Relaxed structures from a DFT study of interstitial B in HfZrO4 (Cmmm)

They can include metastable forms and reference structures, such as a clean host or a free molecule. Learned potentials proposed many of the starting structures, and made any amorphous part.

A periodic cell (BHf24O96Zr24, atomic moments summing to 0.7 μB), relaxed in r2SCAN:
145
Lattice="-13.71 0 0 -6.855 -6.8707 9.7154 -6.855 6.8707 9.7154" pbc="T T T"
Hf -6.862 -0.002 0.009
Zr -3.494 0.002 1.653
Zr -10.263 0.062 1.673
O -15.81 -0.013 3.233
O -11.642 0.014 3.233
O -8.964 0.037 3.218
Hf -6.864 -0.016 3.243
Hf -13.727 0.003 3.273
O -4.793 0.004 3.255
O -3.403 -2.105 4.825
O -6.854 1.325 4.827
O -10.304 2.122 4.843
Zr -6.842 3.408 4.835
Zr -13.664 -3.439 4.874
Zr -6.871 -3.438 4.929
O -10.276 -2.098 4.871
O -13.689 -1.332 4.875
O -6.874 -1.321 4.857
Zr -17.128 0.002 4.874
Zr -10.327 0.021 4.888
O -13.7 1.309 4.871
O -3.443 2.114 4.868
O -5.466 -3.458 6.445
Hf -17.117 -3.421 6.442
O -15.041 -3.4 6.445
O -8.941 0.052 6.446
O -12.358 -3.454 6.505
O -8.182 -3.521 6.525
Hf -10.249 -3.445 6.492
O -15.775 0.008 6.471
Hf -13.69 -0.009 6.495
O -11.619 0.005 6.503
Hf -6.847 0.04 6.48
O -4.761 0.012 6.483
O -15.063 3.442 6.469
O -12.369 3.425 6.473
Hf -10.287 3.425 6.468
O -8.195 3.4 6.471
O -5.511 3.413 6.479
Hf -17.141 3.452 6.468
O -16.976 -4.769 8.029
O -6.94 -1.328 7.968
O -13.752 -5.566 8.098
O -10.307 -4.773 8.112
Zr -13.78 -3.442 8.113
O -17.155 -2.09 8.059
O -10.283 -2.113 8.088
O -13.707 -1.323 8.105
Zr -17.095 0.031 8.099
Zr -10.206 -0.005 8.115
O -13.704 1.32 8.103
O -17.118 2.138 8.088
O -10.255 2.113 8.103
Zr -6.856 3.301 8.1
Zr -13.714 3.429 8.092
O -17.148 4.792 8.108
O -10.288 4.762 8.082
O -13.73 5.548 8.102
O -6.864 5.498 8.09
O -6.598 -5.609 8.235
Zr -6.712 -3.389 8.212
O -6.829 1.256 8.152
B -19.183 -5.257 9.094
O -18.603 -6.482 9.587
Hf -17.379 -3.381 9.663
O -15.138 -3.418 9.711
O -12.41 -3.435 9.714
Hf -10.302 -3.43 9.713
O -8.242 -3.429 9.716
O -8.866 -0.072 9.708
O -15.756 0.017 9.709
Hf -13.662 -0.007 9.718
O -11.587 0.007 9.718
O -18.425 0.077 9.724
O -19.213 3.431 9.714
Hf -17.131 3.448 9.718
O -12.361 3.437 9.712
Hf -10.285 3.442 9.707
O -15.053 3.451 9.724
O -8.189 3.471 9.73
O -15.829 6.848 9.744
O -8.979 6.822 9.718
O -11.652 6.865 9.712
O -19.323 -2.46 9.836
Hf -20.431 -0.352 9.765
Hf -7.033 6.557 9.818
O -20.638 -5.674 11.313
O -13.743 -5.557 11.332
O -10.315 -4.775 11.32
O -17.247 -4.716 11.303
Zr -20.551 -3.514 11.267
Zr -13.791 -3.432 11.304
O -17.105 -2.082 11.344
O -10.287 -2.12 11.344
O -13.712 -1.317 11.341
Zr -17.082 0.016 11.335
Zr -10.188 -0.015 11.31
O -20.51 1.214 11.288
O -13.697 1.324 11.335
O -17.101 2.144 11.344
O -10.255 2.106 11.309
Zr -20.55 3.258 11.343
O -17.201 4.818 11.309
O -10.294 4.762 11.335
O -13.709 5.548 11.339
Zr -13.695 3.437 11.359
O -20.531 5.439 11.418
O -20.771 -1.365 11.52
O -21.925 -3.522 12.94
O -19.229 -3.459 12.941
Hf -10.29 -3.45 12.942
Hf -17.158 -3.392 12.941
O -12.384 -3.445 12.931
Hf -13.679 0.022 12.939
O -11.615 -0.006 12.91
Hf -10.275 3.421 12.939
O -15.078 -3.442 12.965
Hf -20.553 0.004 12.981
O -18.451 0.002 12.958
O -15.756 0.014 12.97
O -22.646 0.069 12.992
O -21.891 3.368 12.953
O -19.2 3.384 12.95
O -15.052 3.448 12.958
O -12.358 3.415 12.965
Hf -17.125 3.469 12.953
Zr -20.584 -3.435 14.538
Zr -10.329 0.01 14.524
O -17.125 -2.095 14.581
O -10.297 -2.109 14.554
O -20.543 -1.334 14.584
O -13.673 -1.33 14.581
Zr -17.098 0.02 14.563
O -20.543 1.321 14.614
O -13.675 1.293 14.597
O -17.127 2.124 14.56
O -10.284 2.11 14.564
O -22.613 -0.037 16.117
Hf -13.672 -0.082 16.165
Hf -20.524 -0.01 16.19
O -18.463 -0.004 16.178
O -15.749 0.042 16.234
O -11.599 0.002 16.223
Zr -23.815 0.01 17.715
Zr -17.174 -0.001 17.794

A periodic cell (BHf24O96Zr24, charge +2, atomic moments summing to 0.8 μB), relaxed in r2SCAN:
145
Lattice="-13.71 0 0 -6.855 -6.8707 9.7154 -6.855 6.8707 9.7154" pbc="T T T"
Zr -3.475 0.01 1.642
Zr -10.247 0.058 1.663
O -15.799 -0.027 3.23
O -11.625 0.027 3.232
O -8.948 0.013 3.226
Hf -6.854 -0.016 3.232
Hf -13.714 0.005 3.274
O -4.782 -0.013 3.253
O -6.862 1.336 4.842
O -3.428 2.098 4.843
Zr -6.884 -3.43 4.868
O -10.295 -2.089 4.865
O -3.437 -2.125 4.865
O -13.735 -1.335 4.871
O -6.887 -1.306 4.862
Zr -17.121 -0.003 4.863
Zr -10.294 0.014 4.883
O -13.724 1.312 4.863
O -10.271 2.124 4.87
Zr -6.874 3.439 4.861
Hf -17.209 -3.405 6.426
O -12.396 -3.436 6.448
O -5.538 -3.364 6.447
Hf -17.144 3.382 6.442
O -15.117 -3.505 6.52
O -8.244 -3.461 6.49
Hf -10.315 -3.437 6.476
O -15.799 -0.017 6.486
Hf -13.716 -0.012 6.492
O -11.634 0.009 6.476
O -8.934 0.007 6.481
Hf -6.851 0.049 6.451
O -4.772 -0.002 6.474
O -15.072 3.43 6.475
O -12.37 3.437 6.473
Hf -10.294 3.45 6.497
O -5.514 3.44 6.481
O -8.203 3.451 6.486
O -13.692 -5.558 8.088
O -17.546 -4.874 8.14
O -10.356 -4.762 8.079
Zr -13.681 -3.444 8.077
Zr -6.941 -3.284 8.112
O -17.165 -2.157 8.12
O -10.293 -2.11 8.091
O -13.718 -1.334 8.098
O -6.817 -1.275 8.1
Zr -17.142 0 8.1
Zr -10.285 0.003 8.096
O -13.725 1.315 8.099
O -6.862 1.344 8.095
O -17.14 2.095 8.096
O -10.28 2.119 8.102
Zr -13.72 3.428 8.077
Zr -6.862 3.436 8.098
O -17.167 4.731 8.107
O -10.283 4.773 8.101
O -13.745 5.555 8.084
O -6.845 5.587 8.112
O -6.396 -5.479 8.16
B -18.817 -5.185 8.872
O -18.533 -6.457 9.624
O -19.091 -3.929 9.638
O -15.806 -6.858 9.707
O -8.947 -6.831 9.704
O -8.277 -3.581 9.694
O -15.044 -3.482 9.7
O -12.384 -3.438 9.713
Hf -10.305 -3.446 9.708
Hf -20.561 0.032 9.729
O -18.48 0.021 9.718
O -15.801 -0.028 9.725
Hf -13.71 -0.005 9.712
O -11.629 0.001 9.709
O -8.926 -0.007 9.708
O -19.227 3.42 9.717
Hf -17.143 3.403 9.73
O -15.074 3.438 9.712
O -12.376 3.446 9.708
Hf -10.298 3.443 9.714
O -8.204 3.466 9.727
O -11.633 6.858 9.71
Hf -17.006 -3.322 9.803
Hf -6.97 6.753 9.798
O -20.61 -5.597 11.34
O -13.709 -5.552 11.335
O -10.332 -4.767 11.343
Zr -20.564 -3.475 11.287
O -17.192 -2.09 11.338
O -10.297 -2.114 11.32
O -20.509 -1.342 11.299
O -13.703 -1.326 11.332
Zr -10.273 -0.007 11.311
Zr -17.151 0.056 11.345
O -13.714 1.323 11.329
O -10.291 2.111 11.328
Zr -20.564 3.384 11.346
Zr -13.724 3.44 11.329
O -17.2 4.809 11.287
O -10.3 4.764 11.334
O -20.508 5.526 11.342
O -13.72 5.555 11.327
O -17.063 -4.725 11.357
Zr -13.661 -3.443 11.362
O -20.557 1.308 11.355
O -17.152 2.135 11.357
O -21.921 -3.421 12.933
Hf -10.263 -3.42 12.935
O -22.631 -0.024 12.931
O -15.772 0.002 12.938
Hf -13.697 0.013 12.928
O -11.62 -0.002 12.939
O -21.938 3.435 12.938
Hf -10.314 3.424 12.927
O -15.084 3.465 12.937
O -19.199 -3.437 12.969
Hf -17.144 -3.425 13.006
O -15.051 -3.397 12.952
O -12.363 -3.427 12.972
Hf -20.543 -0.053 12.961
O -18.458 -0.001 12.98
O -19.245 3.442 12.974
O -12.387 3.442 12.956
Hf -17.162 3.496 12.965
Zr -20.57 -3.447 14.538
Zr -10.284 -0.007 14.522
O -17.136 2.134 14.55
O -23.978 -2.122 14.578
O -17.103 -2.089 14.597
O -20.561 -1.333 14.581
O -13.69 -1.304 14.587
Zr -17.065 0.027 14.569
O -20.561 1.308 14.553
O -13.682 1.323 14.579
O -10.312 2.106 14.572
Zr -20.632 3.416 14.571
O -11.569 -0.08 16.187
O -22.607 0.042 16.159
Hf -20.497 0.003 16.176
O -18.448 -0.003 16.167
Hf -13.633 -0.029 16.151
O -15.726 0.078 16.242
Zr -23.815 -0.156 17.724
Zr -17.152 0.011 17.797
Hf -20.55 0.001 19.426

A periodic cell (BHf24O96Zr24, charge -5), relaxed in r2SCAN:
145
Lattice="-13.71 0 0 -6.855 -6.8707 9.7154 -6.855 6.8707 9.7154" pbc="T T T"
O -2.083 0.006 0.029
Zr -10.309 -0.046 1.629
Zr -3.44 -0.037 1.575
O -15.794 -0.006 3.222
O -8.927 -0.006 3.233
Hf -6.843 0.008 3.232
Hf -13.716 0.039 3.282
O -11.628 -0.014 3.261
O -4.765 -0.024 3.255
Zr -17.104 0.003 4.849
O -13.729 1.374 4.794
O -10.234 2.066 4.828
Zr -13.691 -3.403 4.869
O -10.233 -2.154 4.863
O -17.101 -2.111 4.865
O -13.709 -1.276 4.888
O -6.844 -1.321 4.862
Zr -10.263 0.001 4.87
O -6.824 1.319 4.865
O -17.124 2.105 4.858
Hf -10.251 -3.552 6.478
O -8.165 -3.458 6.478
Hf -17.121 -3.439 6.478
O -15.048 -3.418 6.478
O -12.34 -3.424 6.478
O -5.486 -3.418 6.478
O -15.767 0.039 6.478
O -11.606 -0.044 6.478
O -8.906 -0.024 6.479
Hf -6.83 0.019 6.478
O -4.749 -0.021 6.478
Hf -13.665 0.224 6.479
O -12.255 2.818 6.48
Hf -17.058 3.433 6.478
O -15.033 3.421 6.476
O -8.16 3.373 6.48
O -5.495 3.437 6.477
Hf -10.37 3.655 6.478
Zr -13.472 3.693 7.949
O -13.743 -5.513 8.087
O -6.832 -5.537 8.104
O -17.14 -4.757 8.089
O -10.279 -4.819 8.098
Zr -13.691 -3.403 8.088
Zr -6.827 -3.427 8.122
O -10.234 -2.154 8.093
O -17.102 -2.111 8.092
O -13.709 -1.277 8.069
O -6.845 -1.321 8.094
Zr -17.103 0.002 8.107
Zr -10.264 0.001 8.087
O -6.822 1.318 8.091
O -17.124 2.105 8.097
O -10.235 2.065 8.13
Zr -6.884 3.454 8.085
O -17.126 4.762 8.102
O -6.847 5.561 8.105
O -13.73 1.374 8.164
O -9.707 4.654 8.279
O -14.105 5.635 8.262
Hf -13.75 -6.768 9.71
Hf -6.899 -6.848 9.73
Hf -10.233 -3.511 9.665
O -8.165 -3.451 9.727
O -19.183 -3.41 9.714
Hf -17.102 -3.441 9.729
O -15.015 -3.432 9.72
O -12.319 -3.44 9.679
Hf -20.553 0.007 9.723
O -18.475 -0.025 9.701
O -15.794 -0.006 9.735
Hf -13.716 0.039 9.675
O -11.628 -0.014 9.696
O -8.927 -0.006 9.723
Hf -10.196 3.334 9.713
Hf -17.058 3.422 9.72
O -15.024 3.443 9.725
O -19.166 3.466 9.698
O -18.509 6.847 9.728
O -11.678 6.776 9.723
O -15.851 -6.771 9.761
O -8.098 3.283 9.806
O -12.248 3.527 9.762
Zr -13.682 3.47 11.248
O -20.536 -5.53 11.34
O -17.127 -4.794 11.295
O -10.288 -4.785 11.34
Zr -13.601 -3.4 11.346
O -17.065 -2.132 11.316
O -10.266 -2.137 11.321
O -20.594 -1.295 11.324
O -13.696 -1.311 11.337
Zr -10.308 -0.046 11.328
O -20.503 1.346 11.306
O -13.679 1.341 11.332
O -17.143 2.086 11.332
Zr -20.458 3.47 11.326
O -20.55 5.561 11.335
O -13.739 5.576 11.348
O -13.648 -5.525 11.365
Zr -20.538 -3.402 11.424
Zr -17.151 -0.037 11.381
O -10.271 2.077 11.377
O -17.12 4.734 11.35
O -10.211 4.739 11.357
O -14.954 -3.591 12.863
O -21.88 -3.427 12.947
O -19.104 -3.347 12.908
O -15.793 0.005 12.926
Hf -13.754 0.023 12.941
O -11.655 -0.024 12.943
O -22.706 0.098 12.912
O -15.02 3.419 12.944
Hf -10.247 3.43 12.943
Hf -17.052 -3.536 12.959
O -12.312 -3.404 12.975
Hf -10.203 -3.448 12.952
O -18.533 -0.097 12.951
Hf -20.606 0.104 12.96
O -21.87 3.438 12.952
O -19.174 3.432 12.992
Hf -17.088 3.36 13.005
O -12.328 3.46 12.958
O -16.554 -2.216 14.392
O -20.953 -1.234 14.41
Zr -13.683 3.444 14.55
Zr -13.744 -3.415 14.587
O -23.981 -2.108 14.569
O -13.701 -1.309 14.568
Zr -17.211 -0.289 14.637
Zr -10.324 -0.007 14.559
O -13.688 1.334 14.569
O -20.599 1.359 14.584
O -23.996 2.114 14.583
O -17.133 2.051 14.572
Zr -20.324 -3.178 14.723
B -18.69 -1.449 16.194
Hf -20.699 -0.152 16.194
O -22.743 0.023 16.193
O -15.788 0.049 16.195
Hf -13.76 0.018 16.194
O -11.658 0.01 16.194
O -18.643 0.139 16.191
Zr -17.213 -0.289 17.751
Zr -24.031 -0.007 17.829

A periodic cell (BHf24O96Zr24, charge -4, atomic moments summing to 0.7 μB), relaxed in r2SCAN:
145
Lattice="-13.71 0 0 -6.855 -6.8707 9.7154 -6.855 6.8707 9.7154" pbc="T T T"
O -2.087 0.005 0.031
Zr -10.316 -0.043 1.628
Zr -3.442 -0.034 1.593
O -15.793 -0.003 3.223
O -8.93 0.001 3.229
Hf -6.848 0.009 3.237
Hf -13.715 0.041 3.282
O -11.627 -0.008 3.263
O -4.766 -0.021 3.254
O -13.727 1.373 4.808
O -10.235 2.084 4.837
Zr -13.688 -3.407 4.869
O -17.098 -2.113 4.864
O -10.231 -2.144 4.864
O -13.707 -1.282 4.885
O -6.845 -1.322 4.859
Zr -17.109 -0.001 4.854
Zr -10.261 0.012 4.871
O -6.826 1.319 4.867
O -17.115 2.106 4.861
Hf -10.25 -3.53 6.479
O -8.162 -3.452 6.478
Hf -17.12 -3.441 6.479
O -15.043 -3.425 6.478
O -12.337 -3.426 6.479
O -5.484 -3.422 6.478
O -15.77 0.031 6.478
O -11.605 -0.034 6.478
O -8.907 -0.016 6.479
Hf -6.832 0.007 6.478
O -4.75 -0.018 6.478
Hf -13.672 0.185 6.479
O -12.25 2.876 6.479
Hf -17.068 3.437 6.478
O -15.027 3.435 6.477
O -8.16 3.391 6.48
O -5.488 3.439 6.477
Hf -10.343 3.671 6.478
Zr -13.502 3.66 7.973
O -13.731 -5.523 8.088
O -6.842 -5.542 8.101
O -17.134 -4.762 8.088
O -10.257 -4.809 8.101
Zr -13.69 -3.407 8.088
Zr -6.825 -3.431 8.118
O -17.098 -2.113 8.092
O -10.232 -2.143 8.092
O -13.707 -1.282 8.072
O -6.845 -1.323 8.097
Zr -17.109 -0.001 8.103
Zr -10.261 0.013 8.087
O -6.823 1.319 8.09
O -13.727 1.374 8.149
O -17.116 2.106 8.095
O -10.236 2.084 8.12
Zr -6.868 3.446 8.088
O -17.116 4.758 8.105
O -6.852 5.557 8.108
O -14.098 5.628 8.25
O -9.756 4.661 8.28
Hf -6.893 -6.853 9.732
Hf -13.76 -6.779 9.718
Hf -10.225 -3.495 9.668
O -19.179 -3.416 9.716
Hf -17.094 -3.443 9.721
O -15.009 -3.437 9.722
O -12.314 -3.44 9.679
O -8.155 -3.446 9.736
Hf -20.558 0.008 9.719
O -18.476 -0.021 9.702
O -15.794 -0.003 9.734
Hf -13.715 0.042 9.675
O -11.627 -0.008 9.694
O -8.929 0.001 9.727
Hf -10.181 3.334 9.725
Hf -17.052 3.42 9.721
O -15.007 3.434 9.716
O -19.159 3.464 9.699
O -12.255 3.533 9.724
O -18.507 6.843 9.721
O -11.671 6.787 9.713
O -15.849 -6.775 9.763
O -8.095 3.294 9.8
O -20.529 -5.531 11.343
O -17.131 -4.794 11.291
O -10.283 -4.781 11.336
Zr -13.593 -3.403 11.344
O -17.071 -2.134 11.317
O -10.26 -2.136 11.323
O -20.584 -1.299 11.328
O -13.692 -1.311 11.332
Zr -10.316 -0.043 11.329
O -20.503 1.344 11.308
O -13.674 1.341 11.33
O -17.137 2.09 11.336
Zr -20.454 3.467 11.331
Zr -13.667 3.466 11.263
O -17.112 4.735 11.349
O -20.548 5.561 11.34
O -13.731 5.573 11.344
O -13.649 -5.527 11.364
Zr -20.519 -3.406 11.409
Zr -17.153 -0.035 11.365
O -10.277 2.077 11.381
O -10.216 4.738 11.356
O -14.95 -3.58 12.869
Hf -17.035 -3.536 12.947
O -19.108 -3.34 12.947
O -15.797 0.005 12.925
Hf -13.748 0.018 12.94
O -22.703 0.094 12.91
O -15.011 3.425 12.935
Hf -10.196 -3.45 12.951
O -21.861 -3.437 12.956
O -12.305 -3.408 12.976
O -18.526 -0.087 12.961
O -11.653 -0.027 12.95
Hf -20.615 0.092 12.953
O -21.865 3.433 12.951
O -19.168 3.432 12.993
Hf -17.082 3.375 13.004
Hf -10.241 3.428 12.951
O -12.325 3.455 12.956
O -16.605 -2.209 14.393
O -20.946 -1.242 14.423
Zr -13.731 -3.424 14.584
O -23.97 -2.113 14.567
O -13.708 -1.314 14.564
Zr -17.206 -0.231 14.61
Zr -10.311 -0.01 14.563
O -20.585 1.348 14.584
O -13.697 1.329 14.571
O -23.991 2.109 14.584
O -17.112 2.062 14.57
Zr -13.681 3.44 14.554
Zr -20.357 -3.212 14.698
B -18.649 -1.365 16.194
Hf -20.67 -0.121 16.194
O -22.727 0.019 16.193
O -15.801 0.008 16.195
Hf -13.754 0.004 16.194
O -11.655 0 16.194
O -18.594 0.213 16.194
Zr -17.206 -0.231 17.779
Zr -24.019 -0.01 17.824

A periodic cell (BHf24O96Zr24, charge -3), relaxed in r2SCAN:
145
Lattice="-13.71 0 0 -6.855 -6.8707 9.7154 -6.855 6.8707 9.7154" pbc="T T T"
O -11.619 0.004 0.018
Zr -10.262 0.031 1.643
Zr -3.386 0.038 1.614
Hf -6.795 -0.072 3.233
O -4.712 -0.097 3.193
O -15.762 0.024 3.236
Hf -13.669 -0.014 3.227
O -11.616 -0.006 3.209
O -8.889 0.08 3.246
O -6.469 1.264 4.708
O -10.78 2.205 4.686
Zr -17.107 0.003 4.849
O -13.706 1.317 4.847
O -3.454 2.112 4.846
O -17.137 -2.113 4.868
O -10.312 -2.074 4.852
O -13.712 -1.327 4.857
O -6.835 -1.336 4.865
Zr -10.209 0.198 4.881
Zr -7.024 3.262 4.906
Zr -13.696 3.426 4.869
Hf -17.154 -3.437 6.477
O -15.077 -3.448 6.477
O -12.397 -3.424 6.477
Hf -10.307 -3.355 6.478
O -8.222 -3.443 6.477
O -5.521 -3.443 6.477
O -8.849 -0.255 6.485
O -15.76 0.003 6.478
Hf -13.662 0.001 6.477
O -11.608 0.015 6.476
O -4.693 -0.014 6.477
Hf -6.759 0.096 6.476
B -8.763 1.316 6.481
Hf -10.23 3.191 6.479
O -5.585 3.345 6.479
Hf -17.204 3.413 6.478
O -15.09 3.425 6.477
O -12.403 3.473 6.478
O -8.248 3.92 6.473
Zr -7.032 3.254 8.044
O -6.853 -5.586 8.074
O -13.713 -5.548 8.097
O -17.173 -4.761 8.092
O -10.325 -4.738 8.092
Zr -6.871 -3.458 8.087
Zr -13.735 -3.438 8.105
O -17.138 -2.113 8.086
O -10.315 -2.074 8.104
O -13.711 -1.327 8.098
O -6.831 -1.339 8.089
Zr -17.109 0.002 8.105
Zr -10.214 0.198 8.078
O -13.707 1.317 8.109
O -17.163 2.111 8.109
Zr -13.702 3.426 8.087
O -17.18 4.757 8.084
O -10.297 4.765 8.101
O -6.825 5.497 8.143
O -13.738 5.55 8.086
O -6.472 1.261 8.246
O -10.788 2.204 8.272
O -15.792 -6.858 9.7
O -15.091 -3.451 9.71
O -19.263 -3.432 9.724
Hf -17.18 -3.43 9.717
O -12.408 -3.428 9.735
Hf -10.332 -3.387 9.67
O -8.247 -3.433 9.679
Hf -20.505 -0.076 9.721
O -15.763 0.025 9.718
Hf -13.67 -0.014 9.728
O -11.617 -0.008 9.749
O -8.889 0.081 9.708
O -8.291 3.347 9.705
O -15.117 3.415 9.697
O -19.283 3.453 9.709
Hf -17.215 3.451 9.72
Hf -10.395 3.532 9.727
Hf -6.841 6.838 9.684
Hf -13.709 6.86 9.715
O -11.627 6.855 9.723
O -18.422 -0.096 9.762
O -12.466 3.579 9.793
O -20.577 -5.556 11.331
O -13.687 -5.565 11.324
O -17.188 -4.736 11.322
O -10.313 -4.738 11.329
Zr -20.678 -3.46 11.339
O -17.133 -2.081 11.293
O -10.281 -2.094 11.335
O -13.745 -1.339 11.34
Zr -17.096 0.038 11.341
Zr -10.26 0.03 11.313
O -20.54 1.304 11.346
O -13.722 1.315 11.339
O -17.169 2.134 11.342
O -10.334 2.134 11.348
Zr -20.607 3.41 11.298
Zr -13.819 3.413 11.334
O -17.139 4.776 11.336
O -20.595 5.531 11.33
O -13.763 5.531 11.31
Zr -13.755 -3.459 11.368
O -20.62 -1.341 11.36
O -10.28 4.789 11.379
Hf -10.359 -3.42 12.949
O -19.32 -3.297 12.877
Hf -17.249 -3.339 12.943
O -18.483 -0.015 12.946
O -11.62 0.005 12.935
O -19.262 3.443 12.935
O -12.407 3.439 12.947
O -21.972 -3.455 12.974
O -15.146 -3.525 12.966
O -12.428 -3.415 12.959
O -22.647 0.013 12.972
Hf -20.564 -0.011 12.955
O -15.783 0.003 12.979
Hf -13.697 -0.029 12.986
O -21.945 3.418 12.959
O -15.103 3.438 12.991
Hf -10.323 3.44 12.953
Hf -17.186 3.484 13.001
O -13.675 -1.373 14.526
O -17.156 -2.104 14.568
O -10.328 -2.114 14.587
O -20.591 -1.321 14.584
Zr -17.151 -0.021 14.586
Zr -10.305 -0.003 14.57
O -20.567 1.323 14.573
O -13.709 1.287 14.596
O -17.181 2.133 14.579
O -10.318 2.109 14.578
Zr -20.59 3.432 14.563
Zr -13.727 3.413 14.583
Hf -13.738 -0.156 16.194
O -22.664 0.014 16.192
Hf -20.581 -0.004 16.193
O -18.504 0.006 16.194
O -15.805 0.02 16.192
O -11.645 -0.023 16.193
Zr -24.013 -0.003 17.816
Zr -17.15 -0.021 17.801
O -15.783 0.002 19.408

A periodic cell (BHf24O96Zr24, charge -3), relaxed in r2SCAN:
145
Lattice="-13.71 0 0 -6.855 -6.8707 9.7154 -6.855 6.8707 9.7154" pbc="T T T"
Zr -10.317 -0.008 1.628
Zr -3.437 -0.013 1.653
O -15.767 0.02 3.169
Hf -13.727 0.002 3.234
O -11.635 -0.015 3.249
O -8.963 0.039 3.204
Hf -6.872 -0.019 3.244
O -4.803 -0.043 3.22
O -16.758 -2.14 4.663
O -7.121 -1.356 4.776
O -13.688 1.333 4.847
O -6.864 1.31 4.831
O -17.053 2.172 4.816
Zr -13.801 -3.424 4.864
Zr -6.893 -3.415 4.862
O -10.291 -2.128 4.853
O -13.715 -1.32 4.85
Zr -10.254 -0.014 4.866
Zr -3.459 -0.044 4.897
O -10.278 2.107 4.864
Zr -6.852 3.412 4.861
O -5.561 -3.561 6.478
O -8.242 -3.47 6.477
O -15.098 -3.408 6.477
O -12.41 -3.444 6.478
Hf -10.331 -3.437 6.477
Hf -17.249 -3.019 6.478
B -4.773 -0.943 6.481
Hf -13.716 0.012 6.478
O -11.617 0 6.478
O -8.955 -0.02 6.477
Hf -6.801 -0.029 6.477
O -15.729 0.089 6.479
O -4.726 0.624 6.475
Hf -17.136 3.402 6.478
O -12.363 3.44 6.478
Hf -10.286 3.42 6.478
O -8.201 3.419 6.478
O -5.509 3.443 6.478
O -15.041 3.453 6.478
O -6.897 -5.559 8.11
O -13.722 -5.545 8.087
O -10.301 -4.768 8.092
O -17.191 -4.712 8.075
Zr -13.801 -3.424 8.092
Zr -6.894 -3.415 8.094
O -10.29 -2.129 8.103
O -13.714 -1.32 8.105
Zr -17.17 -0.043 8.06
Zr -10.253 -0.014 8.09
O -13.687 1.333 8.109
O -6.863 1.309 8.124
O -10.277 2.107 8.091
O -17.054 2.173 8.139
Zr -13.717 3.437 8.101
Zr -6.852 3.412 8.095
O -17.131 4.796 8.087
O -10.278 4.755 8.088
O -6.868 5.538 8.09
O -13.719 5.551 8.098
O -7.126 -1.359 8.179
O -16.758 -2.14 8.291
O -18.501 -6.862 9.703
Hf -13.723 -6.858 9.718
O -15.806 -6.837 9.717
Hf -17.114 -3.493 9.712
Hf -10.293 -3.458 9.728
O -8.211 -3.501 9.749
O -19.215 -3.384 9.687
O -12.367 -3.43 9.693
O -18.512 -0.041 9.739
Hf -13.726 0.002 9.721
O -11.634 -0.016 9.706
Hf -6.87 -0.021 9.71
O -19.203 3.438 9.691
O -12.354 3.439 9.707
Hf -10.268 3.437 9.718
O -8.187 3.432 9.718
Hf -17.116 3.464 9.686
O -15.033 3.456 9.738
O -8.947 6.866 9.716
Hf -6.872 6.859 9.707
O -15.024 -3.562 9.789
O -15.766 0.02 9.786
O -8.962 0.04 9.751
O -13.688 -5.557 11.338
O -20.529 -5.549 11.323
O -10.32 -4.755 11.347
Zr -20.536 -3.437 11.326
Zr -13.657 -3.449 11.337
O -10.284 -2.107 11.313
O -13.697 -1.334 11.34
Zr -17.145 -0.012 11.304
Zr -10.316 -0.01 11.327
O -20.543 1.313 11.332
O -13.674 1.322 11.348
O -17.174 2.117 11.324
O -10.307 2.095 11.294
Zr -20.512 3.421 11.334
Zr -13.68 3.434 11.345
O -10.282 4.746 11.314
O -20.552 5.536 11.331
O -13.734 5.54 11.313
O -17.162 -4.776 11.376
O -17.137 -2.124 11.357
O -20.59 -1.331 11.357
O -17.14 4.765 11.357
O -21.887 -3.415 12.932
O -21.879 3.306 12.882
Hf -17.147 3.413 12.943
O -15.066 3.37 12.922
O -19.209 -3.432 12.964
Hf -17.123 -3.434 12.953
O -15.042 -3.439 12.952
O -12.347 -3.43 12.98
Hf -10.261 -3.408 12.985
O -22.661 0.034 12.954
Hf -20.578 0.012 12.952
O -18.499 -0.002 12.969
O -15.802 -0.004 12.957
Hf -13.726 -0.012 12.964
O -11.645 0.008 12.967
O -19.222 3.441 12.978
Hf -10.258 3.375 12.96
O -12.359 3.485 12.984
Zr -20.571 -3.434 14.569
O -23.985 -2.075 14.584
O -17.133 -2.116 14.583
O -20.573 -1.32 14.572
O -13.722 -1.332 14.581
Zr -17.148 -0.005 14.567
Zr -10.295 0.08 14.587
O -20.577 1.326 14.583
O -13.751 1.312 14.561
O -17.156 2.103 14.578
O -10.337 2.158 14.597
O -22.65 0.024 16.193
Hf -20.576 0.003 16.193
O -18.495 -0.007 16.193
O -15.804 -0.004 16.193
Hf -13.722 0.013 16.193
O -11.65 0.009 16.193
Zr -17.148 -0.005 17.82
Zr -24.005 0.081 17.8
O -18.499 -0.002 19.417
